Relaxed structures: Ti3NbMn4

The Ti and Nb atoms of Ti3NbMn4 were arranged in different patterns on the sites that they share. All patterns used one cell of 16 atoms with 8 of these sites, and the atoms and the lattice relaxed.

Ti3NbMn4 (Fmmm), relaxed in r2SCAN:
{"group": "Fmmm", "cell": {"a": 5.97, "b": 8.444, "c": 16.876}, "sites": [["Mn", "8d", 0.25, 0, 0.25], ["Mn", "8g", 0.2494, 0, 0], ["Mn", "16j", 0.25, 0.25, 0.125], ["Nb", "8i", 0, 0, 0.1246], ["Ti", "8c", 0, 0.25, 0.25], ["Ti", "8h", 0, 0.2458, 0.5], ["Ti", "8i", 0, 0, 0.3746]]}

Ti3NbMn4 (Fmmm), relaxed in r2SCAN+rVV10:
{"group": "Fmmm", "cell": {"a": 5.954, "b": 8.422, "c": 16.832}, "sites": [["Mn", "8d", 0.25, 0, 0.25], ["Mn", "8g", 0.2495, 0, 0.5], ["Mn", "16j", 0.25, 0.25, 0.125], ["Nb", "8i", 0, 0, 0.3754], ["Ti", "8c", 0, 0.25, 0.25], ["Ti", "8h", 0, 0.2458, 0], ["Ti", "8i", 0, 0, 0.1254]]}

Ti3NbMn4 (C2/m), relaxed in PBEsol:
{"group": "C2/m", "cell": {"a": 8.378, "b": 5.927, "c": 9.366, "beta": 116.55}, "sites": [["Mn", "8j", 0.0619, 0.2498, 0.8743], ["Mn", "8j", 0.187, 0.2499, 0.6241], ["Nb", "4i", 0.191, 0, 0.1278], ["Ti", "4i", 0.0616, 0, 0.3769], ["Ti", "4i", 0.0662, 0.5, 0.3785], ["Ti", "4i", 0.187, 0.5, 0.1278]]}

Ti3NbMn4 (C2/m), relaxed in r2SCAN+rVV10:
{"group": "C2/m", "cell": {"a": 8.429, "b": 5.957, "c": 9.404, "beta": 116.61}, "sites": [["Mn", "8j", 0.062, 0.2495, 0.8746], ["Mn", "8j", 0.1871, 0.2501, 0.6244], ["Nb", "4i", 0.1912, 0, 0.1279], ["Ti", "4i", 0.0616, 0, 0.377], ["Ti", "4i", 0.0665, 0.5, 0.3787], ["Ti", "4i", 0.1869, 0.5, 0.1279]]}

Ti3NbMn4 (Pmmm), relaxed in r2SCAN+rVV10:
{"group": "Pmmm", "cell": {"a": 2.982, "b": 4.219, "c": 8.394}, "sites": [["Mn", "1f", 0.5, 0.5, 0], ["Mn", "1h", 0.5, 0.5, 0.5], ["Mn", "2s", 0.5, 0, 0.249], ["Nb", "1c", 0, 0, 0.5], ["Ti", "1a", 0, 0, 0], ["Ti", "2r", 0, 0.5, 0.2444]]}
